Relaxed structures: YSc2N3

In YSc2N3, a fraction x of the Y atoms was replaced by Al. Every composition used one cell of 12 atoms with 2 of these sites, and the atoms and the lattice relaxed.

YSc2N3 (C2/m), relaxed in PBE (GPAW):
{"group": "C2/m", "cell": {"a": 17.061, "b": 3.286, "c": 5.706, "beta": 109.51}, "sites": [["N", "2a", 0, 0, 0], ["N", "2d", 0, 0.5, 0.5], ["N", "4i", 0.1679, 0, 0.4894], ["N", "4i", 0.1717, 0.5, 0.0191], ["Sc", "4i", 0.0852, 0.5, 0.2503], ["Sc", "4i", 0.2482, 0, 0.2542], ["Y", "4i", 0.0854, 0, 0.7536]]}

YSc2N3 (C2/m), relaxed in LDA (CP2K):
{"group": "C2/m", "cell": {"a": 16.779, "b": 3.231, "c": 5.612, "beta": 109.51}, "sites": [["N", "2a", 0, 0, 0], ["N", "2d", 0, 0.5, 0.5], ["N", "4i", 0.168, 0, 0.4894], ["N", "4i", 0.172, 0.5, 0.0193], ["Sc", "4i", 0.0852, 0.5, 0.2503], ["Sc", "4i", 0.2486, 0, 0.2544], ["Y", "4i", 0.0856, 0, 0.7538]]}

YAlSc4N6 (Cm), relaxed in PBE (GPAW):
{"group": "Cm", "cell": {"a": 16.527, "b": 3.188, "c": 5.553, "beta": 109.05}, "sites": [["Al", "2a", 0.4185, 0.5, 0.594], ["N", "2a", 0.1688, 0, 0.8402], ["N", "2a", 0.1706, 0.5, 0.3305], ["N", "2a", 0.3345, 0.5, 0.1632], ["N", "2a", 0.3374, 0, 0.6633], ["N", "2a", 0.4894, 0, 0.5101], ["N", "2a", 0.4962, 0.5, 0.9826], ["Sc", "2a", 0.0836, 0.5, 0.9193], ["Sc", "2a", 0.2532, 0.5, 0.7506], ["Sc", "2a", 0.2542, 0, 0.253], ["Sc", "2a", 0.4135, 0, 0.0756], ["Y", "2a", 0.0799, 0, 0.4176]]}

YAlSc4N6 (Cm), relaxed in r2SCAN (VASP):
{"group": "Cm", "cell": {"a": 16.524, "b": 3.184, "c": 5.548, "beta": 109.11}, "sites": [["Al", "2a", 0.4187, 0.5, 0.5948], ["N", "2a", 0.1689, 0, 0.8397], ["N", "2a", 0.1705, 0.5, 0.3309], ["N", "2a", 0.3348, 0.5, 0.165], ["N", "2a", 0.338, 0, 0.6631], ["N", "2a", 0.489, 0, 0.5106], ["N", "2a", 0.4958, 0.5, 0.9805], ["Sc", "2a", 0.0833, 0.5, 0.9182], ["Sc", "2a", 0.2533, 0.5, 0.7506], ["Sc", "2a", 0.2544, 0, 0.2536], ["Sc", "2a", 0.4135, 0, 0.0761], ["Y", "2a", 0.0798, 0, 0.417]]}

YAlSc4N6 (Cm), relaxed in LDA (CP2K):
{"group": "Cm", "cell": {"a": 16.258, "b": 3.136, "c": 5.459, "beta": 109.08}, "sites": [["Al", "2a", 0.4179, 0.5, 0.5919], ["N", "2a", 0.169, 0, 0.841], ["N", "2a", 0.1709, 0.5, 0.3305], ["N", "2a", 0.3348, 0.5, 0.1648], ["N", "2a", 0.3373, 0, 0.6634], ["N", "2a", 0.4892, 0, 0.5098], ["N", "2a", 0.496, 0.5, 0.9821], ["Sc", "2a", 0.0836, 0.5, 0.9192], ["Sc", "2a", 0.2534, 0.5, 0.7508], ["Sc", "2a", 0.2542, 0, 0.2532], ["Sc", "2a", 0.4138, 0, 0.0756], ["Y", "2a", 0.0797, 0, 0.4176]]}

AlSc2N3 (C2/m), relaxed in PBE (GPAW):
{"group": "C2/m", "cell": {"a": 16.07, "b": 3.097, "c": 5.395, "beta": 109.17}, "sites": [["Al", "4i", 0.0848, 0, 0.4207], ["N", "2a", 0, 0, 0], ["N", "2d", 0, 0.5, 0.5], ["N", "4i", 0.1607, 0.5, 0.3405], ["N", "4i", 0.1656, 0, 0.8229], ["Sc", "4i", 0.0802, 0.5, 0.9087], ["Sc", "4i", 0.2484, 0, 0.2505]]}

AlSc2N3 (C2/m), relaxed in r2SCAN (VASP):
{"group": "C2/m", "cell": {"a": 16.041, "b": 3.089, "c": 5.384, "beta": 109.23}, "sites": [["Al", "4i", 0.0848, 0, 0.4211], ["N", "2a", 0, 0, 0], ["N", "2d", 0, 0.5, 0.5], ["N", "4i", 0.1599, 0.5, 0.3412], ["N", "4i", 0.1654, 0, 0.8208], ["Sc", "4i", 0.0801, 0.5, 0.9086], ["Sc", "4i", 0.2484, 0, 0.2508]]}

AlSc2N3 (C2/m), relaxed in LDA (CP2K):
{"group": "C2/m", "cell": {"a": 15.805, "b": 3.046, "c": 5.303, "beta": 109.15}, "sites": [["Al", "4i", 0.0846, 0, 0.42], ["N", "2a", 0, 0, 0], ["N", "2d", 0, 0.5, 0.5], ["N", "4i", 0.1607, 0.5, 0.3403], ["N", "4i", 0.1656, 0, 0.8229], ["Sc", "4i", 0.0805, 0.5, 0.9088], ["Sc", "4i", 0.248, 0, 0.2502]]}
